Computed properties of CaZnSbH (R3m)

The starting structure is a calculated one from the Alexandria database (agm002075420).

Method
r2SCAN: meta-GGA DFT (VASP), gave the structure
PBEsol: plane-wave DFT (VASP), relaxed for itself
MACE-MPA-0: machine-learned potential, relaxed for itself

Computing times, on virtual CPUs of a shared Intel Xeon server
Method | k-points | One run
r2SCAN (VASP) | 7×7×7 | not given
r2SCAN (GPAW) | 7×7×7 | 2.9 min on 2 CPUs
PBEsol (VASP) | 7×7×7 | not given
MS2 (GPAW) | 7×7×7 | 2 min on 2 CPUs
TASK (VASP) | 7×7×7 | not given
Hartree-Fock (VASP) | 4×4×4 | not given
HSE06 (VASP) | 3×3×3 | not given
MACE-MPA-0 | n/a | under 1 s on 1 CPU
One run is the wall time to compute the 4-atom cell from scratch, at fixed geometry with those k-points, plus any analysis of its bands, orbitals and charges, which differs between methods. Semilocal runs correct the energies, forces and stresses of HSE06 (VASP) for a coarse k-mesh, and a single run's time leaves them out.

Structure
The crystal is trigonal (R3m). Its primitive cell in JSON:
{"lattice_angstrom": [[2.1626, 3.7457, 0.0], [-2.1626, 3.7457, 0.0], [0.0, -2.4971, 5.2642]], "species": ["H", "Ca", "Zn", "Sb"], "fractional": [[0.7008, 0.7008, 0.1024], [0.9996, 0.9996, 0.9987], [0.8067, 0.8067, 0.4201], [0.2003, 0.2003, 0.601]]}

Stability
At 0 K, PBEsol finds no imaginary vibration at the zone centre.

Properties
Method | Formation energy (eV/atom) | Bulk modulus (GPa) | Shear modulus (GPa)
r2SCAN | −0.629 | n/a | n/a
PBEsol | −0.527 | 47 | 34
MACE-MPA-0 | −0.527 | 43 | 30